Crystal record: HfTaNb2C2 (P3m1)

HfTaNb2C2 was derived from TiTaNb2C2 (P3m1; itself made from Nb2C by substitution) by replacing Ti by Hf.

Structure relaxed by PBEsol in the program VASP. Also run on that structure: rSCAN (VASP). Relaxed separately: the machine-learned potential PET-MAD-S 1.6.

Computing times, on virtual CPUs of a shared server
Method | k-points | One run
PBEsol (VASP) | 15×15×4 | 2.3 min on 1 CPU
rSCAN (VASP) | 15×15×4 | 3.6 min on 2 CPUs
PET-MAD-S 1.6 | n/a | 1.1 s on 1 CPU
One run is the wall time to compute the 6-atom cell from scratch, at fixed geometry with those k-points, plus any analysis of its bands, orbitals and charges, which differs between methods.

The density of states is a broadened average over interpolated bands, and can be 20% or more from the value at the Fermi level itself. The formation energy's elemental references include diamond-cubic C.

The crystal is trigonal (P3m1). Its primitive cell in extended XYZ format, in Å:
6
Lattice="3.1306 0 0 -1.5653 2.7112 0 0 0 10.0219" pbc="T T T"
C 0 0 9.944
C 0 0 5.054
Hf 0 1.807 1.265
Nb 1.565 0.904 3.811
Nb 1.565 0.904 8.728
Ta 0 1.807 6.275

At 0 K, PET-MAD-S 1.6 finds no imaginary vibration in a supercell of 24 atoms.

Method | Formation energy (eV/atom) | Volume per atom (Å³) | Bulk modulus (GPa) | Density of states at E_F (states/eV per atom)
PBEsol | −0.609 | 14.18 | n/a | 0.62
PET-MAD-S 1.6 | −0.693 | 14.42 | 198 | n/a
rSCAN | n/a | n/a | n/a | 0.55

It has no band gap in PBEsol.